Relaxed structures: Ge5S7Se3

The amount of Cl in Ge5S7Se3 was varied, by putting it in place of one S atom (site 6 of 7) in cells of 60 and 15 atoms. In each cell the atoms and the lattice relaxed.

Cl substituting for S (site 6 of 7) in Ge5S7Se3 (P3m1), 3.57% Cl, relaxed in PBE+D3(BJ):
{"group": "P3m1", "cell": {"a": 6.942, "c": 29.292}, "sites": [["Cl", "1a", 0, 0, 0.9497], ["Ge", "1b", "1/3", "2/3", 0.197], ["Ge", "1b", "1/3", "2/3", 0.399], ["Ge", "1b", "1/3", "2/3", 0.601], ["Ge", "1b", "1/3", "2/3", 0.8033], ["Ge", "1b", "1/3", "2/3", 0.9999], ["Ge", "3d", 0.3329, 0.1665, 0.1968], ["Ge", "3d", 0.3333, 0.1667, 0.601], ["Ge", "3d", 0.3333, 0.1667, 0.3991], ["Ge", "3d", 0.3336, 0.1668, 0.8035], ["Ge", "3d", 0.3486, 0.1743, 0.0036], ["S", "1a", 0, 0, 0.1496], ["S", "1a", 0, 0, 0.7563], ["S", "1c", "2/3", "1/3", 0.052], ["S", "1c", "2/3", "1/3", 0.2438], ["S", "1c", "2/3", "1/3", 0.4466], ["S", "1c", "2/3", "1/3", 0.8507], ["S", "3d", 0.0011, 0.5005, 0.1495], ["S", "3d", 0.1635, 0.327, 0.0474], ["S", "3d", 0.1667, 0.3333, 0.4466], ["S", "3d", 0.1667, 0.3334, 0.2441], ["S", "3d", 0.1671, 0.3342, 0.8507], ["S", "3d", 0.5, 0.0001, 0.7561], ["S", "3d", 0.5028, 0.0056, 0.9539], ["Se", "1a", 0, 0, 0.3465], ["Se", "1a", 0, 0, 0.5478], ["Se", "1c", "2/3", "1/3", 0.6542], ["Se", "3d", 0.1666, 0.3333, 0.6542], ["Se", "3d", 0.5, 0, 0.5478], ["Se", "3d", 0.5, 0.0001, 0.3465]]}

Cl substituting for S (site 6 of 7) in Ge5S7Se3 (P3m1), 14.3% Cl, relaxed in PBE+D3(BJ):
15
Lattice="1.7436 3.02 0 -3.4872 0 0 0 0 29.4274" pbc="T T T"
Ge 0 2.013 0.258
S -1.744 1.007 1.579
S 0 0 4.471
Ge 0 2.013 5.852
S -1.744 1.007 7.232
Se 0 0 10.213
Ge 0 2.013 11.746
S -1.744 1.007 13.136
Se 0 0 16.087
Ge 0 2.013 17.64
Se -1.744 1.007 19.193
S 0 0 22.162
Ge 0 2.013 23.548
S -1.744 1.007 24.921
Cl 0 0 27.955
